Relaxed structures: AgInS2

Superlattices of AgInS2 and AgScS2 were built with (001) interfaces. Each has n planes of In and then n of Sc, and n was varied. Each stands free: its atoms and lattice relaxed, so the two kinds of layer share one in-plane lattice. The two pure crystals are given unstrained, in the same structure.

AgInS2 (I-42d), relaxed in HSE06 (VASP):
{"group": "I-42d", "cell": {"a": 5.913, "c": 11.348}, "sites": [["Ag", "4a", 0, 0, 0], ["In", "4b", 0, 0, 0.5], ["S", "8d", 0.2349, 0.75, 0.625]]}

Ag2ScInS4 (I-4), 1 + 1 superlattice, relaxed in PBEsol (VASP):
{"group": "I-4", "cell": {"a": 5.732, "c": 11.461}, "sites": [["Ag", "2a", 0, 0, 0], ["Ag", "2d", 0, 0.5, 0.75], ["In", "2b", 0, 0, 0.5], ["S", "8g", 0.242, 0.7484, 0.3741], ["Sc", "2c", 0, 0.5, 0.25]]}

Ag2ScInS4 (I-4), 1 + 1 superlattice, relaxed in r2SCAN (VASP):
{"group": "I-4", "cell": {"a": 5.832, "c": 11.474}, "sites": [["Ag", "2a", 0, 0, 0], ["Ag", "2d", 0, 0.5, 0.75], ["In", "2b", 0, 0, 0.5], ["S", "8g", 0.2358, 0.7492, 0.3743], ["Sc", "2c", 0, 0.5, 0.25]]}

Ag2ScInS4 (P2221), 2 + 2 superlattice, relaxed in PBEsol (VASP):
{"group": "P222_1", "cell": {"a": 5.768, "b": 11.4, "c": 5.723}, "sites": [["Ag", "2c", 0, 0.3677, 0.25], ["Ag", "2d", 0.5, 0.119, 0.25], ["In", "2d", 0.5, 0.3774, 0.75], ["S", "2a", 0.2328, 0, 0], ["S", "2b", 0.2479, 0.5, 0], ["S", "4e", 0.254, 0.248, 0.5082], ["Sc", "2c", 0, 0.1265, 0.75]]}

Ag2ScInS4 (P2221), 2 + 2 superlattice, relaxed in r2SCAN (VASP):
{"group": "P222_1", "cell": {"a": 5.86, "b": 11.43, "c": 5.823}, "sites": [["Ag", "2c", 0, 0.368, 0.25], ["Ag", "2d", 0.5, 0.1196, 0.25], ["In", "2d", 0.5, 0.3775, 0.75], ["S", "2a", 0.228, 0, 0], ["S", "2b", 0.2554, 0.5, 0], ["S", "4e", 0.2539, 0.2488, 0.5144], ["Sc", "2c", 0, 0.1267, 0.75]]}
